Relaxed structures: Be2SnSiP4

In Be2SnSiP4, every Si atom was replaced by Ge or Pb. Each began in the structure of Be2SnSiP4, and the atoms and the lattice relaxed within its symmetry.

Be2SnGeP4 (I-4), held on the lattice of Be2SnSiP4, relaxed in r2SCAN (VASP):
{"group": "I-4", "cell": {"a": 5.261, "c": 10.538}, "sites": [["Be", "2a", 0, 0, 0], ["Be", "2d", 0, 0.5, 0.75], ["Ge", "2c", 0, 0.5, 0.25], ["P", "8g", 0.2112, 0.2349, 0.8698], ["Sn", "2b", 0, 0, 0.5]]}

Be2SnGeP4 (I-4), held on the lattice of Be2SnSiP4, relaxed in PBEsol (Quantum ESPRESSO):
{"group": "I-4", "cell": {"a": 5.232, "c": 10.487}, "sites": [["Be", "2a", 0, 0, 0], ["Be", "2d", 0, 0.5, 0.75], ["Ge", "2c", 0, 0.5, 0.25], ["P", "8g", 0.2073, 0.2348, 0.8696], ["Sn", "2b", 0, 0, 0.5]]}
